Relaxed structures: LuBiC3N6

Biaxial strain was applied to LuBiC3N6 in the (0001) plane. Positive strain is tensile. The atoms and the rest of the lattice relaxed, so that the only stress is the imposed one.

LuBiC3N6 (R3), -2% biaxial strain in the (0001) plane, relaxed in HSE06 (VASP):
{"group": "R3", "cell": {"a": 6.347, "c": 15.127}, "sites": [["Bi", "3a", 0, 0, 0.8206], ["C", "9b", 0.0439, 0.351, 0.6668], ["Lu", "3a", 0, 0, 0.1732], ["N", "9b", 0.0579, 0.3601, 0.9276], ["N", "9b", 0.1234, 0.3457, 0.741]]}

LuBiC3N6 (R3), -2% biaxial strain in the (0001) plane, relaxed in PBEsol (VASP):
{"group": "R3", "cell": {"a": 6.299, "c": 15.219}, "sites": [["Bi", "3a", 0, 0, 0.824], ["C", "9b", 0.0432, 0.3738, 0.6667], ["Lu", "3a", 0, 0, 0.1732], ["N", "9b", 0.0799, 0.3471, 0.9255], ["N", "9b", 0.1059, 0.3562, 0.742]]}

LuBiC3N6 (R3), -2% biaxial strain in the (0001) plane, relaxed in r2SCAN (VASP):
{"group": "R3", "cell": {"a": 6.31, "c": 15.158}, "sites": [["Bi", "3a", 0, 0, 0.8236], ["C", "9b", 0.0449, 0.3509, 0.6666], ["Lu", "3a", 0, 0, 0.1735], ["N", "9b", 0.0554, 0.359, 0.9267], ["N", "9b", 0.1244, 0.348, 0.7409]]}

LuBiC3N6 (R3), -1% biaxial strain in the (0001) plane, relaxed in HSE06 (VASP):
{"group": "R3", "cell": {"a": 6.412, "c": 15.031}, "sites": [["Bi", "3a", 0, 0, 0.82], ["C", "9b", 0.0457, 0.3527, 0.6668], ["Lu", "3a", 0, 0, 0.1735], ["N", "9b", 0.0614, 0.36, 0.9279], ["N", "9b", 0.1273, 0.3456, 0.7407]]}

LuBiC3N6 (R3), -1% biaxial strain in the (0001) plane, relaxed in PBEsol (VASP):
{"group": "R3", "cell": {"a": 6.363, "c": 15.131}, "sites": [["Bi", "3a", 0, 0, 0.8235], ["C", "9b", 0.0012, 0.2884, 0.0001], ["Lu", "3a", 0, 0, 0.1735], ["N", "9b", 0.0878, 0.3449, 0.9257], ["N", "9b", 0.1075, 0.3577, 0.7418]]}

LuBiC3N6 (R3), -1% biaxial strain in the (0001) plane, relaxed in r2SCAN (VASP):
{"group": "R3", "cell": {"a": 6.374, "c": 15.048}, "sites": [["Bi", "3a", 0, 0, 0.823], ["C", "9b", 0.0478, 0.3525, 0.6667], ["Lu", "3a", 0, 0, 0.174], ["N", "9b", 0.0584, 0.3588, 0.9271], ["N", "9b", 0.1305, 0.3479, 0.7406]]}

LuBiC3N6 (R3), +1% biaxial strain in the (0001) plane, relaxed in HSE06 (VASP):
{"group": "R3", "cell": {"a": 6.541, "c": 14.846}, "sites": [["Bi", "3a", 0, 0, 0.8183], ["C", "9b", 0.0462, 0.3526, 0.6669], ["Lu", "3a", 0, 0, 0.1736], ["N", "9b", 0.0666, 0.3637, 0.9288], ["N", "9b", 0.1328, 0.3438, 0.7403]]}

LuBiC3N6 (R3), +1% biaxial strain in the (0001) plane, relaxed in PBEsol (VASP):
{"group": "R3", "cell": {"a": 6.492, "c": 14.941}, "sites": [["Bi", "3a", 0, 0, 0.8227], ["C", "9b", 0.0037, 0.2845, 0.0002], ["Lu", "3a", 0, 0, 0.1743], ["N", "9b", 0.0968, 0.3426, 0.926], ["N", "9b", 0.1137, 0.3594, 0.7414]]}

LuBiC3N6 (R3), +1% biaxial strain in the (0001) plane, relaxed in r2SCAN (VASP):
{"group": "R3", "cell": {"a": 6.503, "c": 14.866}, "sites": [["Bi", "3a", 0, 0, 0.8214], ["C", "9b", 0.0506, 0.3564, 0.6668], ["Lu", "3a", 0, 0, 0.1745], ["N", "9b", 0.0663, 0.3586, 0.9278], ["N", "9b", 0.1367, 0.348, 0.7402]]}

LuBiC3N6 (R3), +2% biaxial strain in the (0001) plane, relaxed in HSE06 (VASP):
{"group": "R3", "cell": {"a": 6.606, "c": 14.756}, "sites": [["Bi", "3a", 0, 0, 0.8174], ["C", "9b", 0.0457, 0.3519, 0.667], ["Lu", "3a", 0, 0, 0.1736], ["N", "9b", 0.0689, 0.3661, 0.9292], ["N", "9b", 0.1346, 0.3427, 0.7401]]}

LuBiC3N6 (R3), +2% biaxial strain in the (0001) plane, relaxed in PBEsol (VASP):
{"group": "R3", "cell": {"a": 6.556, "c": 14.858}, "sites": [["Bi", "3a", 0, 0, 0.8226], ["C", "9b", 0.0099, 0.2841, 0.0002], ["Lu", "3a", 0, 0, 0.1746], ["N", "9b", 0.1051, 0.3402, 0.926], ["N", "9b", 0.1119, 0.3618, 0.7414]]}

LuBiC3N6 (R3), +2% biaxial strain in the (0001) plane, relaxed in r2SCAN (VASP):
{"group": "R3", "cell": {"a": 6.567, "c": 14.787}, "sites": [["Bi", "3a", 0, 0, 0.8203], ["C", "9b", 0.051, 0.3584, 0.6669], ["Lu", "3a", 0, 0, 0.1747], ["N", "9b", 0.0707, 0.3588, 0.9281], ["N", "9b", 0.1379, 0.348, 0.74]]}

LuBiC3N6 (R3), +2% biaxial strain in the (0001) plane, other dimensions held, relaxed in HSE06 (VASP):
{"group": "R3", "cell": {"a": 6.606, "c": 14.954}, "sites": [["Bi", "3a", 0, 0, 0.8154], ["C", "9b", 0.0432, 0.3581, 0.6671], ["Lu", "3a", 0, 0, 0.1735], ["N", "9b", 0.0751, 0.3629, 0.9294], ["N", "9b", 0.1251, 0.345, 0.7405]]}

LuBiC3N6 (R3), +2% biaxial strain in the (0001) plane, other dimensions held, relaxed in PBEsol (VASP):
{"group": "R3", "cell": {"a": 6.556, "c": 15.036}, "sites": [["Bi", "3a", 0, 0, 0.8235], ["C", "9b", 0.0142, 0.2861, 0.0002], ["Lu", "3a", 0, 0, 0.1742], ["N", "9b", 0.1047, 0.3387, 0.9257], ["N", "9b", 0.1048, 0.3642, 0.7416]]}

LuBiC3N6 (R3), +2% biaxial strain in the (0001) plane, other dimensions held, relaxed in r2SCAN (VASP):
{"group": "R3", "cell": {"a": 6.567, "c": 14.952}, "sites": [["Bi", "3a", 0, 0, 0.8196], ["C", "9b", 0.0483, 0.3701, 0.6669], ["Lu", "3a", 0, 0, 0.1743], ["N", "9b", 0.0824, 0.352, 0.9278], ["N", "9b", 0.1241, 0.3524, 0.7406]]}
